Crystal record: W2MnAlO8 (Pc)

The starting structure is Materials Project mp-1578402.

VASP relaxed the atoms and the lattice in PBE+U, with PBE PAW potentials (O, Al, Mn_pv, W_sv), a 520 eV cutoff, Gaussian smearing of 0.05 eV, U = 3.9 eV on Mn d, U = 6.2 eV on W d and 5×4×3 k-points along the computed cell's own vectors. r2SCAN was run once at that geometry, with no U, from the same starting spins. The spins are collinear and spin–orbit coupling is left out, so no moment has an orbital part. An atom's moment is the part within a sphere round it, so the atoms' moments needn't add up to the cell's. In a test, such moments on V to Ni lay typically 0.2 to 0.4 μB from measured ordered moments. In a test, a search of spin orders like the one below ended with antiparallel spins for three in four known antiferromagnets, and with parallel ones for seven in eight ferromagnets.

Computing times, on virtual CPUs of a shared Intel Xeon server
Method | k-points | Work | Runs | Total CPU time
PBE+U (VASP) | 5×4×3 | 1 cell of 24 atoms, relaxed | 7 | 4.1 h
r2SCAN (VASP) | 5×4×3 | 1 cell of 24 atoms, fixed geometry | 1 | 81 min
A total includes any relaxation, mostly from another method's geometry, and further runs for band edges, spin states, other properties or references, whose cells and meshes can differ.

The PBE+U formation energy is against the pure elements, each relaxed by the same method but with no U on Mn or W. It includes the fitted corrections of Wang et al. (2021) that the Materials Project uses: −0.687 eV for each O, −1.668 eV for each Mn and −4.438 eV for each W. In a test on known compounds, such values lay typically 0.05 eV per atom from measured enthalpies, and over 0.18 in one case of ten. It doesn't show whether the crystal is stable against other compounds.

The crystal is monoclinic (Pc). Its 24-atom cell in JSON:
{"lattice_angstrom": [[5.1253, 0.0, 0.0027], [0.0, 5.6664, 0.0], [-4.8821, 0.0, 9.268]], "species": ["O", "O", "O", "O", "O", "O", "O", "O", "O", "O", "O", "O", "O", "O", "O", "O", "Al", "Al", "Mn", "Mn", "W", "W", "W", "W"], "fractional": [[0.7461, 0.1084, 0.1238], [0.2407, 0.1043, 0.3684], [0.2407, 0.8957, 0.8684], [0.7461, 0.8916, 0.6238], [0.1751, 0.61, 0.608], [0.8068, 0.6181, 0.8938], [0.8068, 0.3819, 0.3938], [0.1751, 0.39, 0.108], [0.211, 0.8611, 0.1449], [0.7962, 0.8542, 0.3618], [0.7962, 0.1458, 0.8618], [0.211, 0.1389, 0.6449], [0.7012, 0.6159, 0.1193], [0.3195, 0.3804, 0.8895], [0.3195, 0.6196, 0.3895], [0.7012, 0.3841, 0.6193], [0.9976, 0.8438, 0.2453], [0.9976, 0.1562, 0.7453], [0.4966, 0.85, 0.7477], [0.4966, 0.15, 0.2477], [0.7539, 0.3396, 0.9961], [0.7539, 0.6604, 0.4961], [0.255, 0.6699, 0.0014], [0.255, 0.3301, 0.5014]]}

Spin moments in μB, in the same order of atoms:
PBE+U: 0.00 0.02 −0.02 0.00 0.00 0.02 −0.02 0.00 0.01 0.00 0.00 −0.01 0.00 0.00 0.00 0.00 0.00 0.00 4.57 −4.57 0.01 −0.01 0.88 −0.88
r2SCAN: 0.00 0.02 −0.02 0.00 −0.01 0.02 −0.02 0.01 0.02 0.00 0.00 −0.02 0.01 0.01 −0.01 −0.01 0.00 0.00 4.42 −4.42 0.06 −0.06 0.75 −0.75

Net spin moment of the 24-atom cell: PBE+U gives 0.00 μB, r2SCAN gives 0.00 μB
Formation energy: PBE+U gives −2.395 eV/atom
Volume: PBE+U gives 11.22 Å³ per atom

In PBE+U the state given has antiparallel spins that cancel, and a gap at the computed k-points. Its spins started with sizes of 5 μB on Mn and 0.6 μB on some of the W. The crystal was first relaxed from a start with parallel spins, and two other patterns of signs were then tried at that geometry. The lower lay 5 meV per atom of Mn or W below the first state, so it was relaxed in its turn and is the one given. The first had parallel spins, with a net moment of 12.00 μB for this cell. So small a difference leaves the true order open. The relaxation kept the symmetry of the atoms and their starting spins. Any distortions of under 0.02 Å were then averaged out.